Computed properties of YBiO2S (P3m1)

The starting structure is a calculated one from the Open Quantum Materials Database.

Structure relaxed by HSE06 in the program VASP. Also run on that structure: RPA@r2SCAN (VASP). Relaxed separately: r2SCAN (VASP).

Computing times, on virtual CPUs of a shared Intel Xeon server
Method | k-points | One run
HSE06 (VASP) | 5×5×3 | not given
r2SCAN (VASP) | 8×8×4 | not given
r2SCAN+rVV10 (VASP) | 8×8×4 | not given
TASK (GPAW) | 8×8×4 | 2.2 min on 2 CPUs
RS-DDH (VASP) | 4×4×2 | not given
RPA@r2SCAN (VASP) | n/a | not given
HSE06+BSE (VASP) | 10×10×5 | not given
One run is the wall time to compute the 5-atom cell from scratch, at fixed geometry with those k-points, plus any analysis of its bands, orbitals and charges, which differs between methods. One run of RS-DDH (VASP) leaves out the run for its permittivity. Semilocal runs correct the energies, forces and stresses of HSE06 (VASP) for a coarse k-mesh, and a single run's time leaves them out. The time of a method with +BSE in its name includes its semilocal bands and screening, but not the run whose gap it borrows. The RPA's time for a cell covers about twenty starts of its program, on the primitive cell and several k-meshes, which count as one run.

Spin-orbit coupling is left out of the properties listed below, though the crystal holds Bi. The formation energy's elemental references include the S8 molecule. The RPA's numerical error is about 5 meV per atom in a crystal with a clear gap and 15 in one without, or at times three times that, so it doesn't resolve smaller differences. The HSE06 k-mesh is coarse, which can put its gap about 0.05 eV off.

{"space_group": "P3m1 (No. 156)", "abc_angstrom": [3.858, 3.858, 6.71], "angles": [90, 90, 120], "sites": [["O", "1a", 0, 0, 0.3376], ["O", "1b", 0.3333, 0.6667, 0.0897], ["S", "1c", 0.6667, 0.3333, 0.7323], ["Y", "1a", 0, 0, 0.9999], ["Bi", "1b", 0.3333, 0.6667, 0.437]]}

Y has 4 O at 2.27 to 2.31 and 3 S at 2.86 Å; Bi has 4 O at 2.33 Å.

At 0 K, PBEsol in the program VASP finds no imaginary vibration at the zone centre.

Property | HSE06 | r2SCAN | RPA@r2SCAN
Band gap (eV) | 3.34 | 2.79 | n/a
Formation energy (eV/atom) | −2.145 | −2.285 | −2.299
Volume per atom (Å³) | 17.30 | 17.48 | n/a
Harmonic-mean electron mass (m_e) | n/a | 0.576 | n/a
Harmonic-mean hole mass (m_e) | n/a | 0.66 | n/a

In HSE06 the gap is indirect. Excitons were added by the Bethe-Salpeter equation (HSE06+BSE, in VASP), on r2SCAN bands moved rigidly to the gap of HSE06. The equation's k-mesh and limited bands can put its refractive index 5% off, or 10% near the absorption edge. HSE06's gap is often 1 to 3 eV too narrow in a wide-gap crystal, and about 1 eV in a thin film, which puts the excitons too low by as much, and an index up to 15% too high. In HSE06+BSE, the mean refractive index at 589 nm is 2.81.